Relaxed structures: CoAl7

Films of CoAl7 with (010) faces were cut to different thicknesses. Each has the bulk's composition, and bare surfaces. Indices refer to the conventional cell of the ordered crystal (C2/m). On the cubic axes of the simpler crystal in which Al and Co aren't told apart, (010) is of the type {110}. The in-plane lattice was held at the bulk's, and all atoms relaxed.

The (010) surface of CoAl7 (C2/m), 4.3 Å film, relaxed in PBEsol (VASP):
24
Lattice="4.7324 0.0002 0 -1.6259 17.6664 0 0 0 15.8376" pbc="T T F"
Al 0.089 6.726 6.437
Al 3.017 10.941 6.437
Al 1.584 2.093 6.53
Al 3.136 4.452 6.484
Al -0.029 13.215 6.484
Al 1.523 15.573 6.53
Al 0 0 6.57
Co 1.553 8.833 6.845
Co 2.366 0 7.919
Al 3.862 2.163 7.919
Al 0.753 4.41 7.919
Al 2.383 6.706 7.919
Al -0.813 8.833 7.919
Al 0.723 10.96 7.919
Al 2.354 13.257 7.919
Al -0.756 15.504 7.919
Co 1.553 8.833 8.993
Al 0 0 9.268
Al 1.584 2.093 9.308
Al 1.523 15.573 9.308
Al 3.136 4.452 9.354
Al 0.089 6.726 9.401
Al 3.017 10.941 9.401
Al -0.029 13.215 9.354

The (010) surface of CoAl7 (C2/m), 5.7 Å film, relaxed in PBEsol (VASP):
32
Lattice="4.7324 0.0002 0 -1.6259 17.6664 0 0 0 17.2564" pbc="T T F"
Al 0.164 6.795 6.446
Al 2.943 10.871 6.446
Al 1.594 2.133 6.501
Al 3.182 4.477 6.476
Al -0.076 13.19 6.476
Al 1.512 15.534 6.501
Al 0 0 6.597
Co 1.553 8.833 7.15
Co 2.366 0 7.603
Al 3.843 2.135 7.892
Al 0.785 4.426 7.887
Al 2.399 6.726 7.941
Al -0.813 8.833 7.853
Al 0.708 10.94 7.941
Al 2.321 13.241 7.887
Al -0.736 15.531 7.892
Al 1.52 2.107 9.315
Al 1.586 15.559 9.315
Al 0 0 9.403
Al 3.134 4.407 9.37
Al 0.077 6.698 9.365
Al 3.03 10.968 9.365
Al -0.028 13.259 9.37
Co 1.553 8.833 9.654
Co 2.366 0 10.106
Al -0.813 8.833 10.659
Al 3.756 2.038 10.811
Al 0.737 4.356 10.78
Al 2.325 6.701 10.755
Al 0.781 10.966 10.755
Al 2.369 13.31 10.78
Al -0.649 15.629 10.811

The (010) surface of CoAl7 (C2/m), 7.1 Å film, relaxed in PBEsol (VASP):
40
Lattice="4.7324 0.0002 0 -1.6259 17.6664 0 0 0 18.6752" pbc="T T F"
Al 0.137 6.78 6.391
Al 2.97 10.886 6.391
Al 3.135 4.472 6.499
Al -0.028 13.194 6.499
Al 0 0 6.597
Al 1.604 2.067 6.567
Al 1.502 15.6 6.567
Co 1.553 8.833 6.937
Co 2.366 0 7.914
Al 3.903 2.156 7.907
Al 0.769 4.423 7.902
Al 2.348 6.77 7.907
Al -0.813 8.833 7.866
Al 0.758 10.897 7.907
Al 2.338 13.244 7.902
Al -0.796 15.511 7.907
Al 0 0 9.338
Al 1.629 2.003 9.338
Al 3.13 4.421 9.338
Al 0.068 6.735 9.338
Co 1.553 8.833 9.338
Al 3.038 10.932 9.338
Al -0.024 13.246 9.338
Al 1.477 15.664 9.338
Co 2.366 0 10.761
Al 3.903 2.156 10.768
Al 0.769 4.423 10.773
Al 2.348 6.77 10.768
Al -0.813 8.833 10.809
Al 0.758 10.897 10.768
Al 2.338 13.244 10.773
Al -0.796 15.511 10.768
Co 1.553 8.833 11.738
Al 0 0 12.078
Al 1.604 2.067 12.109
Al 1.502 15.6 12.109
Al 3.135 4.472 12.176
Al -0.028 13.194 12.176
Al 0.137 6.78 12.284
Al 2.97 10.886 12.284
